Relaxed structures: Hf2RhAu3

In Hf2RhAu3, every Au atom was replaced by Cu, Zn, Pd or Hg. Each began in the structure of Hf2RhAu3, and the atoms and the lattice relaxed within its symmetry.

Hf2RhAu3 (P4mm), relaxed in r2SCAN (VASP):
{"group": "P4mm", "cell": {"a": 3.497, "c": 8.682}, "sites": [["Au", "1a", 0, 0, 0.6573], ["Au", "1b", 0.5, 0.5, 0.1586], ["Au", "1b", 0.5, 0.5, 0.8297], ["Hf", "1a", 0, 0, 0.0001], ["Hf", "1b", 0.5, 0.5, 0.4808], ["Rh", "1a", 0, 0, 0.3315]]}

Hf2RhAu3 (P4mm), relaxed in PBEsol (GPAW):
{"group": "P4mm", "cell": {"a": 3.487, "c": 8.657}, "sites": [["Au", "1a", 0, 0, 0.6577], ["Au", "1b", 0.5, 0.5, 0.1591], ["Au", "1b", 0.5, 0.5, 0.8289], ["Hf", "1a", 0, 0, 0.9997], ["Hf", "1b", 0.5, 0.5, 0.4813], ["Rh", "1a", 0, 0, 0.3312]]}

Hf2RhAu3 (P4mm), relaxed in optB86b-vdW (VASP):
{"group": "P4mm", "cell": {"a": 3.496, "c": 8.681}, "sites": [["Au", "1a", 0, 0, 0.6572], ["Au", "1b", 0.5, 0.5, 0.159], ["Au", "1b", 0.5, 0.5, 0.8293], ["Hf", "1a", 0, 0, 0.9998], ["Hf", "1b", 0.5, 0.5, 0.481], ["Rh", "1a", 0, 0, 0.3317]]}

Hf2RhAu3 (P4mm), relaxed in OFR2 (VASP):
{"group": "P4mm", "cell": {"a": 3.479, "c": 8.62}, "sites": [["Au", "1a", 0, 0, 0.6577], ["Au", "1b", 0.5, 0.5, 0.1588], ["Au", "1b", 0.5, 0.5, 0.8292], ["Hf", "1a", 0, 0, 0.9999], ["Hf", "1b", 0.5, 0.5, 0.4813], ["Rh", "1a", 0, 0, 0.3311]]}

Hf2RhAu3 (P4mm), relaxed in MS2 (VASP):
{"group": "P4mm", "cell": {"a": 3.472, "c": 8.613}, "sites": [["Au", "1a", 0, 0, 0.6586], ["Au", "1b", 0.5, 0.5, 0.1586], ["Au", "1b", 0.5, 0.5, 0.8284], ["Hf", "1a", 0, 0, 0.9994], ["Hf", "1b", 0.5, 0.5, 0.4819], ["Rh", "1a", 0, 0, 0.3311]]}

Hf2RhAu3 (P4mm), relaxed in LDA (SIESTA):
{"group": "P4mm", "cell": {"a": 3.436, "c": 8.609}, "sites": [["Au", "1a", 0, 0, 0.6573], ["Au", "1b", 0.5, 0.5, 0.16], ["Au", "1b", 0.5, 0.5, 0.8286], ["Hf", "1a", 0, 0, 0.9996], ["Hf", "1b", 0.5, 0.5, 0.4809], ["Rh", "1a", 0, 0, 0.3316]]}

Hf2RhCu3 (P4mm), relaxed in PBEsol (GPAW):
{"group": "P4mm", "cell": {"a": 3.313, "c": 8.233}, "sites": [["Cu", "1a", 0, 0, 0.6714], ["Cu", "1b", 0.5, 0.5, 0.1551], ["Cu", "1b", 0.5, 0.5, 0.8214], ["Hf", "1a", 0, 0, 0.9932], ["Hf", "1b", 0.5, 0.5, 0.4904], ["Rh", "1a", 0, 0, 0.3263]]}

Hf2RhZn3 (P4mm), relaxed in PBEsol (GPAW):
{"group": "P4mm", "cell": {"a": 3.075, "c": 10.233}, "sites": [["Hf", "1a", 0, 0, 0.9993], ["Hf", "1b", 0.5, 0.5, 0.478], ["Rh", "1a", 0, 0, 0.3196], ["Zn", "1a", 0, 0, 0.6716], ["Zn", "1b", 0.5, 0.5, 0.177], ["Zn", "1b", 0.5, 0.5, 0.8124]]}

Hf2RhPd3 (P4mm), relaxed in PBEsol (GPAW):
{"group": "P4mm", "cell": {"a": 3.351, "c": 8.754}, "sites": [["Hf", "1a", 0, 0, 0.9947], ["Hf", "1b", 0.5, 0.5, 0.4865], ["Pd", "1a", 0, 0, 0.659], ["Pd", "1b", 0.5, 0.5, 0.1513], ["Pd", "1b", 0.5, 0.5, 0.832], ["Rh", "1a", 0, 0, 0.3343]]}

Hf2RhHg3 (P4mm), relaxed in PBEsol (GPAW):
{"group": "P4mm", "cell": {"a": 3.302, "c": 10.724}, "sites": [["Hf", "1a", 0, 0, 0.0108], ["Hf", "1b", 0.5, 0.5, 0.4607], ["Hg", "1a", 0, 0, 0.642], ["Hg", "1b", 0.5, 0.5, 0.1777], ["Hg", "1b", 0.5, 0.5, 0.8272], ["Rh", "1a", 0, 0, 0.3395]]}

Hf2RhHg3 (P4mm), relaxed in optB86b-vdW (VASP):
{"group": "P4mm", "cell": {"a": 3.32, "c": 10.8}, "sites": [["Hf", "1a", 0, 0, 0.0114], ["Hf", "1b", 0.5, 0.5, 0.4595], ["Hg", "1a", 0, 0, 0.6401], ["Hg", "1b", 0.5, 0.5, 0.1773], ["Hg", "1b", 0.5, 0.5, 0.8287], ["Rh", "1a", 0, 0, 0.341]]}

Hf2RhHg3 (P4mm), relaxed in OFR2 (VASP):
{"group": "P4mm", "cell": {"a": 3.3, "c": 10.732}, "sites": [["Hf", "1a", 0, 0, 0.0114], ["Hf", "1b", 0.5, 0.5, 0.4597], ["Hg", "1a", 0, 0, 0.6403], ["Hg", "1b", 0.5, 0.5, 0.1773], ["Hg", "1b", 0.5, 0.5, 0.8282], ["Rh", "1a", 0, 0, 0.3411]]}

Hf2RhHg3 (P4mm), relaxed in MS2 (VASP):
{"group": "P4mm", "cell": {"a": 3.287, "c": 10.741}, "sites": [["Hf", "1a", 0, 0, 0.0106], ["Hf", "1b", 0.5, 0.5, 0.4609], ["Hg", "1a", 0, 0, 0.6419], ["Hg", "1b", 0.5, 0.5, 0.1774], ["Hg", "1b", 0.5, 0.5, 0.8276], ["Rh", "1a", 0, 0, 0.3395]]}

Hf2RhHg3 (P4mm), relaxed in LDA (SIESTA):
{"group": "P4mm", "cell": {"a": 3.261, "c": 10.262}, "sites": [["Hf", "1a", 0, 0, 0.0062], ["Hf", "1b", 0.5, 0.5, 0.4675], ["Hg", "1a", 0, 0, 0.6444], ["Hg", "1b", 0.5, 0.5, 0.1775], ["Hg", "1b", 0.5, 0.5, 0.8193], ["Rh", "1a", 0, 0, 0.343]]}

Hf2RhZn3 (P4mm), held on the lattice of Hf2RhAu3, relaxed in r2SCAN (VASP):
{"group": "P4mm", "cell": {"a": 3.497, "c": 8.683}, "sites": [["Hf", "1a", 0, 0, 0.0026], ["Hf", "1b", 0.5, 0.5, 0.4777], ["Rh", "1a", 0, 0, 0.3369], ["Zn", "1a", 0, 0, 0.6659], ["Zn", "1b", 0.5, 0.5, 0.1644], ["Zn", "1b", 0.5, 0.5, 0.8104]]}

Hf2RhZn3 (P4mm), held on the lattice of Hf2RhAu3, relaxed in PBEsol (GPAW):
{"group": "P4mm", "cell": {"a": 3.487, "c": 8.657}, "sites": [["Hf", "1a", 0, 0, 0.0016], ["Hf", "1b", 0.5, 0.5, 0.4795], ["Rh", "1a", 0, 0, 0.3351], ["Zn", "1a", 0, 0, 0.6644], ["Zn", "1b", 0.5, 0.5, 0.1659], ["Zn", "1b", 0.5, 0.5, 0.8113]]}
